Relaxed structures: Fe

The outermost plane of Fe on both faces of a (110) film of Fe was replaced by Co, Ni or Ru. The film has 4 atoms in its cell. They relaxed, at the in-plane lattice that an earlier step gave it.

A (110) film of Fe, about 8 Å thick, spin-polarized, relaxed in PBE (VASP):
4
Lattice="2.4521 0 0 -0.8174 2.3119 0 0 0 19.0064" pbc="T T F"
Fe 0.817 1.156 6.49
Fe 0 0 8.486
Fe 0.817 1.156 10.521
Fe 0 0 12.517

A (110) film of Fe, about 8 Å thick, with Co for the outermost Fe, spin-polarized, relaxed in PBE (VASP):
4
Lattice="2.4521 0 0 -0.8174 2.3119 0 0 0 19.0267" pbc="T T F"
Co 0.817 1.156 6.544
Fe 0 0 8.482
Fe 0.817 1.156 10.544
Co 0 0 12.483

A (110) film of Fe, about 8 Å thick, with Ni for the outermost Fe, spin-polarized, relaxed in PBE (VASP):
4
Lattice="2.4521 0 0 -0.8174 2.3119 0 0 0 19.0267" pbc="T T F"
Ni 0.817 1.156 6.542
Fe 0 0 8.479
Fe 0.817 1.156 10.548
Ni 0 0 12.485

A (110) film of Fe, about 8 Å thick, with Ru for the outermost Fe, spin-polarized, relaxed in PBE (VASP):
4
Lattice="2.4521 0 0 -0.8174 2.3119 0 0 0 19.0267" pbc="T T F"
Ru 0.817 1.156 6.353
Fe 0 0 8.49
Fe 0.817 1.156 10.537
Ru 0 0 12.674
